Cubic HfSc3N4 from first principles

This crystal was derived from HfN (Fm-3m) by replacing 75% of the Hf by Sc in an ordered pattern.

PBEsol: plane-wave DFT, gave the structure
PET-MAD-S 1.6: machine-learned potential, relaxed for itself

Computing times, on virtual CPUs of a shared Intel Xeon (Granite Rapids) server
Method | k-points | One run
PBEsol | 8×8×8 | 34 s on 1 CPU
r2SCAN | 8×8×8 | 25 s on 1 CPU
PET-MAD-S 1.6 | n/a | under 1 s on 1 CPU
One run is the wall time to compute the 8-atom cell from scratch, at fixed geometry with those k-points, plus any analysis of its bands, orbitals and charges, which differs between methods.

Property | PBEsol | PET-MAD-S 1.6
Formation energy (eV/atom) | −2.100 | −2.212
Volume per atom (Å³) | 11.14 | 11.32
Bulk modulus (GPa) | 236 | 223
Shear modulus (GPa) | 184 | 181
Debye temperature from elasticity (K) | 760 | 755

It has no band gap in PBEsol, and the states at the Fermi level are mainly Sc d, Hf d and N p.

At 0 K, PBEsol finds no imaginary vibration at the zone centre. Its PBEsol energy of mixing from HfN and ScN in the Fm-3m structure is −77 meV/atom.

The crystal is cubic (Pm-3m). Its primitive cell in POSCAR format:
HfSc3N4
1.0
0 0 4.4671
4.4671 0 0
0 4.4671 0
N Sc Hf
4 3 1
Direct
0.5 0.5 0.5
0.5 0 0
0 0.5 0
0 0 0.5
0 0 0
0 0.5 0.5
0.5 0 0.5
0.5 0.5 0